Relaxed structures: In4GaP3Sb2

In In4GaP3Sb2, every Ga atom was replaced by B or Al. Each began in the structure of In4GaP3Sb2, and the atoms and the lattice relaxed within its symmetry.

In4GaP3Sb2 (Cm), relaxed in PBEsol:
{"group": "Cm", "cell": {"a": 22.341, "b": 4.259, "c": 6.007, "beta": 105.55}, "sites": [["Ga", "2a", 0.3908, 0, 0.3775], ["In", "2a", 0.1077, 0.5, 0.6374], ["In", "2a", 0.2111, 0, 0.1915], ["In", "2a", 0.3039, 0.5, 0.7861], ["In", "2a", 0.4865, 0.5, 0.0192], ["P", "2a", 0.2094, 0.5, 0.9517], ["P", "2a", 0.3058, 0, 0.5444], ["P", "2a", 0.3905, 0.5, 0.169], ["Sb", "2a", 0.103, 0, 0.3422], ["Sb", "2a", 0.4912, 0, 0.731]]}
